Tetragonal AgCu3Ga3 from first principles

AgCu3Ga3 was modelled from AgCu3In3 (Fmm2; itself made from In by substitution) by replacing In by Al, then replacing Al by Ga.

Method
r2SCAN: meta-GGA DFT (our DFT code), gave the structure
HSE06: hybrid DFT (our DFT code), relaxed for itself
PBEsol: plane-wave DFT (our DFT code), relaxed for itself

Computing times, on virtual CPUs of a shared AMD EPYC server
Method | k-points | One run
r2SCAN (our DFT code) | 11×11×11 | 1.9 min on 1 CPU
r2SCAN (VASP) | 11×11×11 | not given
PBEsol (our DFT code) | 11×11×11 | 84 s on 1 CPU
MS1 (VASP) | 11×11×11 | not given
r2SCAN+SOC (our DFT code) | 11×11×11 | 2.3 min on 2 CPUs
HSE06 (our DFT code) | 9×9×9 | 2.3 min on 12 CPUs
One run is the wall time to compute the 7-atom cell from scratch, at fixed geometry with those k-points, plus any analysis of its bands, orbitals and charges, which differs between methods.

A machine-learned potential finds that this structure, once disturbed, distorts and gains at least 7 meV per atom. HSE06 tends to make a metal's bands too wide and its moments too large, so a GGA is often nearer to measurement. The density of states is a broadened average over interpolated bands, and can be 20% or more from the value at the Fermi level itself.

Properties
Property | Method and value
Formation energy (eV/atom) | r2SCAN gives 0.014, HSE06 gives −0.043, PBEsol gives −0.038
Volume per atom (Å³) | r2SCAN gives 14.22, HSE06 gives 14.63, PBEsol gives 14.01
Density of states at E_F (states/eV per atom) | r2SCAN gives 0.27, HSE06 gives 0.23, PBEsol gives 0.28
Highest phonon at Γ (cm⁻¹) | PBEsol gives 229

It has no band gap in r2SCAN. It has none in HSE06 either.

Stability
At 0 K, PBEsol finds no imaginary vibration at the zone centre, though the machine-learned potential MACE-MPA-0 finds almost no stiffness against one strain.

Structure
data_AgCu3Ga3
_symmetry_space_group_name_H-M 'I4mm'
_symmetry_Int_Tables_number 107
_cell_length_a 3.274
_cell_length_b 3.274
_cell_length_c 18.574
_cell_angle_alpha 90
_cell_angle_beta 90
_cell_angle_gamma 90
loop_
_atom_site_label
_atom_site_fract_x
_atom_site_fract_y
_atom_site_fract_z
Cu1 0 0 0.9928
Cu2 0 0 0.8563
Cu3 0 0 0.2877
Ag1 0 0 0.5695
Ga1 0 0 0.4238
Ga2 0 0 0.7252
Ga3 0 0 0.1448